Monoclinic CdSbSe2I from first principles

The starting structure is a calculated one from the Alexandria database (agm002185089).

Our DFT code relaxed the cell in HSE06, with our DFT code's soft PAW datasets, plane waves to 420 eV, Gaussian smearing of 0.02 eV. That geometry also served for r2SCAN+SOC (our DFT code) and the hybrid HISS+SOC (our DFT code). A copy was also relaxed with r2SCAN (our DFT code).

Computing times, on virtual CPUs of a shared AMD EPYC server
Method | k-points | One run
HSE06 (our DFT code) | 6×6×3 | 52 s on 8 CPUs
HSE06 (VASP) | 4×4×2 | not given
r2SCAN (our DFT code) | 6×6×3 | 2 min on 1 CPU
r2SCAN+SOC (our DFT code) | 6×6×3 | 66 s on 4 CPUs
MGGAC (VASP) | 6×6×3 | not given
HISS+SOC (our DFT code) | 3×3×1 | 1.9 min on 4 CPUs
One run is the wall time to compute the 10-atom cell from scratch, at fixed geometry with those k-points, plus any analysis of its bands, orbitals and charges, which differs between methods. Semilocal runs correct the energies, forces and stresses of HSE06 (VASP) for a coarse k-mesh, and a single run's time leaves them out.

The formation energy's elemental references include the I2 molecule. HISS is a doubly range-separated hybrid on PBE, with exact exchange only at middle range.

Property | HSE06 | r2SCAN | r2SCAN+SOC | HISS+SOC
Band gap (eV) | 1.75 | 1.40 | 1.30 | 1.93
Formation energy (eV/atom) | −0.508 | −0.555 | n/a | n/a
Volume per atom (Å³) | 29.82 | 29.72 | n/a | n/a
Harmonic-mean electron mass (m_e) | n/a | 0.300 | 0.314 | n/a
Harmonic-mean hole mass (m_e) | n/a | 0.85 | 0.79 | n/a

In HSE06 the gap is nearly direct; the valence edge is mainly Se p.

At 0 K, the machine-learned potential PET-OMAD-S finds no imaginary vibration in a supercell of 40 atoms.

The crystal is monoclinic (C2/m). Its primitive cell in POSCAR format:
CdSbSe2I
1.0
6.8904 -2.0598 -0.0139
6.8904 2.0598 -0.0139
-0.2463 0 10.5072
Se Cd Sb I
4 2 2 2
Direct
0.0832 0.0832 0.7653
0.9168 0.9168 0.2347
0.3561 0.3561 0.9461
0.6439 0.6439 0.0539
0 0 0
0 0 0.5
0.2919 0.2919 0.1752
0.7081 0.7081 0.8248
0.3656 0.3656 0.5805
0.6344 0.6344 0.4195

Sb has 5 Se at 2.59 to 3.15 Å.